Relaxed structures from a DFT study of Ta on Te's site in TeO2 (P41212)

They can include metastable forms and reference structures, such as a clean host or a free molecule. Learned potentials proposed many of the starting structures, and made any amorphous part.

A periodic cell (O32TaTe15, net moment 1 μB), relaxed in HSE06:
48
Lattice="-9.6885 0 0 0 -9.6885 0 -4.8443 -4.8443 7.7035" pbc="T T T"
Ta -9.522 -9.498 0.054
Te -9.504 -4.723 0.061
Te -4.692 -4.663 0.087
O -3.439 -1.389 0.247
O -8.102 -1.18 0.511
O -3.143 -6.054 0.551
O -7.921 -5.935 0.646
O -1.122 -10.382 1.126
O -4.084 -8.516 1.436
O -8.945 -8.385 1.366
O -9.045 -3.569 1.464
O -4.085 -3.628 1.507
Te -2.473 -2.163 1.654
Te -7.476 -2.255 1.925
Te -7.419 -7.104 2.041
Te -2.596 -7.094 2.009
O -6.109 -10.381 2.425
O -11 -5.502 2.498
O -6.115 -5.607 2.693
O -3.38 -11.077 3.123
O -8.54 -11.428 3.37
O -8.61 -6.641 3.394
O -3.708 -6.605 3.435
Te -4.942 -9.855 3.801
Te -9.894 -9.872 3.931
Te -9.86 -4.978 3.895
Te -4.98 -4.96 4.037
O -11.418 -8.512 4.445
O -6.544 -8.515 4.437
O -6.636 -3.73 4.38
O -11.324 -3.594 4.398
O -5.401 -11.081 5.142
O -10.405 -6.065 5.32
O -10.248 -10.879 5.444
O -5.393 -5.9 5.627
Te -11.979 -12.272 5.831
Te -7.101 -12.284 5.79
Te -7.163 -7.466 5.843
Te -11.966 -7.403 5.845
O -13.175 -4.077 6.309
O -8.489 -4.05 6.288
O -13.275 -8.982 6.356
O -8.431 -8.943 6.364
O -5.989 -12.965 7.124
O -10.868 -12.699 7.285
O -6.069 -8.034 7.26
O -10.868 -7.942 7.267
Te -9.612 -14.325 7.685

A periodic cell (O32TaTe15, charge -1), relaxed in HSE06:
48
Lattice="-9.6885 0 0 0 -9.6885 0 -4.8443 -4.8443 7.7035" pbc="T T T"
Te -4.749 -9.5 0.01
Te -9.52 -4.735 0.067
Te -4.657 -4.679 0.128
O -3.495 -1.38 0.407
O -3.108 -6.107 0.534
O -8.117 -1.177 0.509
O -7.896 -5.914 0.655
O -1.143 -0.645 0.942
O -8.924 -8.345 1.269
O -4.067 -8.535 1.472
O -4.036 -3.692 1.548
O -9.041 -3.584 1.464
Te -2.373 -2.007 1.805
Te -7.477 -2.257 1.913
Te -7.437 -7.132 2.019
Te -2.57 -7.098 2.025
O -6.192 -10.325 2.445
O -10.984 -5.497 2.484
O -6.119 -5.615 2.72
O -3.578 -11.159 3.201
O -8.551 -11.518 3.362
O -8.627 -6.653 3.369
O -3.688 -6.578 3.429
Te -10.051 -10.035 3.823
Te -4.985 -9.823 3.803
Te -9.833 -5.002 3.888
Te -4.968 -4.925 4.016
O -11.55 -8.581 4.409
O -6.62 -3.679 4.358
O -11.26 -3.571 4.388
O -6.547 -8.426 4.461
O -5.496 -10.986 5.183
O -10.41 -6.107 5.28
O -10.229 -10.921 5.503
O -5.373 -5.827 5.639
Te -7.117 -12.252 5.775
Te -11.884 -12.214 5.816
Te -11.975 -7.452 5.824
Te -7.18 -7.475 5.913
O -13.112 -4.075 6.251
O -8.453 -4.091 6.322
O -13.287 -9.007 6.363
O -8.382 -8.964 6.406
O -5.943 -12.897 7.068
O -10.851 -7.979 7.23
O -10.856 -12.701 7.316
O -6.026 -8.033 7.28
Ta -14.327 -14.319 7.636

A periodic cell (O32TaTe15, charge +1), relaxed in DD-RSH-CAM:
48
Lattice="-9.6885 0 0 0 -9.6885 0 -4.8443 -4.8443 7.7035" pbc="T T T"
Te -9.475 -4.67 0.025
Ta -9.443 -9.353 0.229
O -3.157 -1.095 0.465
O -3.125 -5.949 0.582
O -7.854 -5.83 0.599
O -8.256 -1.157 0.644
O -4.179 -8.364 1.372
O -8.887 -8.188 1.432
O -9.04 -3.552 1.442
O -4.09 -3.506 1.352
Te -2.634 -2.246 1.804
Te -7.517 -2.278 1.944
Te -2.627 -7.069 1.971
Te -7.29 -6.899 2.003
O -10.655 -10.17 2.105
O -6.173 -10.426 2.485
O -10.954 -5.585 2.487
O -6.023 -5.422 2.53
O -3.614 -11.342 3.243
O -8.546 -11.452 3.382
O -3.721 -6.554 3.369
O -8.424 -6.436 3.377
Te -9.814 -9.831 3.755
Te -5.056 -9.922 3.878
Te -9.881 -5.011 3.88
Te -4.964 -4.997 3.999
O -11.419 -8.579 4.322
O -6.539 -8.565 4.431
O -11.517 -3.824 4.434
O -6.594 -3.782 4.438
O -10.49 -11.01 5.01
O -5.515 -11.097 5.238
O -10.336 -6.197 5.223
O -5.489 -6.108 5.38
Te -11.952 -12.281 5.731
Te -11.896 -7.469 5.729
Te -7.115 -12.401 5.841
Te -7.085 -7.466 5.808
O -13.262 -8.951 6.324
O -8.395 -9.014 6.3
O -8.498 -4.139 6.264
O -13.266 -13.761 6.5
O -10.81 -12.739 7.119
O -10.814 -8.003 7.139
O -6.113 -13.189 7.224
O -6.021 -8.001 7.231
Te -9.578 -14.306 7.702
Te -9.492 -9.505 7.694

A periodic cell (O32TaTe15, net moment 1 μB), relaxed in DD-RSH-CAM:
48
Lattice="-9.6885 0 0 0 -9.6885 0 -4.8443 -4.8443 7.7035" pbc="T T T"
Ta -9.512 -9.473 0.08
Te -9.478 -4.69 0.063
Te -4.668 -4.641 0.097
O -3.438 -1.342 0.252
O -3.153 -6.022 0.586
O -8.118 -1.156 0.556
O -7.933 -5.907 0.683
O -1.138 -10.373 1.113
O -4.086 -8.487 1.408
O -8.956 -8.341 1.365
O -9.038 -3.546 1.449
O -4.07 -3.593 1.475
Te -2.485 -2.114 1.637
Te -7.501 -2.238 1.935
Te -7.435 -7.074 2.048
Te -2.624 -7.072 2.011
O -6.121 -10.4 2.447
O -11.02 -5.529 2.529
O -6.141 -5.63 2.714
O -3.394 -11.035 3.077
O -8.553 -11.414 3.358
O -8.621 -6.622 3.381
O -3.732 -6.595 3.412
Te -4.963 -9.875 3.8
Te -9.903 -9.878 3.942
Te -9.882 -5.006 3.897
Te -5.003 -4.99 4.03
O -6.633 -3.76 4.4
O -11.322 -3.643 4.434
O -6.545 -8.563 4.461
O -11.402 -8.531 4.473
O -5.401 -11.117 5.101
O -10.409 -6.099 5.295
O -10.268 -10.904 5.412
O -5.404 -5.935 5.58
Te -11.976 -12.314 5.832
Te -7.087 -12.314 5.781
Te -7.141 -7.508 5.842
Te -11.935 -7.426 5.853
O -13.162 -4.08 6.336
O -8.485 -4.025 6.302
O -13.234 -8.973 6.393
O -8.402 -8.948 6.392
O -5.98 -12.989 7.089
O -6.032 -8.039 7.23
O -10.826 -7.945 7.241
O -10.856 -12.708 7.258
Te -9.595 -14.298 7.681

A periodic cell (O32TaTe15, charge -1), relaxed in DD-RSH-CAM:
48
Lattice="-9.6885 0 0 0 -9.6885 0 -4.8443 -4.8443 7.7035" pbc="T T T"
Te -4.724 -9.472 0.008
Te -9.492 -4.713 0.067
Te -4.639 -4.661 0.132
O -3.485 -1.329 0.412
O -8.136 -1.16 0.545
O -3.121 -6.077 0.572
O -7.905 -5.892 0.691
O -1.146 -0.63 0.94
O -8.922 -8.312 1.259
O -4.076 -8.502 1.449
O -9.033 -3.566 1.442
O -4.041 -3.659 1.516
Te -2.376 -1.94 1.793
Te -7.504 -2.242 1.918
Te -7.458 -7.109 2.026
Te -2.595 -7.081 2.031
O -6.209 -10.35 2.469
O -11.009 -5.516 2.516
O -6.15 -5.643 2.759
O -3.582 -11.107 3.16
O -8.574 -11.512 3.343
O -8.648 -6.647 3.35
O -3.713 -6.565 3.409
Te -10.067 -10.049 3.826
Te -5.004 -9.846 3.796
Te -9.855 -5.03 3.89
Te -4.995 -4.951 4.022
O -11.534 -8.6 4.431
O -6.619 -3.703 4.379
O -11.251 -3.615 4.424
O -6.552 -8.463 4.482
O -5.496 -11.022 5.142
O -10.423 -6.139 5.254
O -10.251 -10.952 5.471
O -5.376 -5.842 5.62
Te -7.098 -12.276 5.771
Te -11.873 -12.241 5.812
Te -11.948 -7.481 5.827
Te -7.165 -7.511 5.913
O -13.091 -4.078 6.278
O -8.441 -4.064 6.341
O -13.248 -9.004 6.394
O -8.357 -8.968 6.433
O -5.928 -12.913 7.039
O -10.814 -7.991 7.198
O -5.991 -8.045 7.245
O -10.837 -12.707 7.284
Ta -14.309 -14.295 7.649
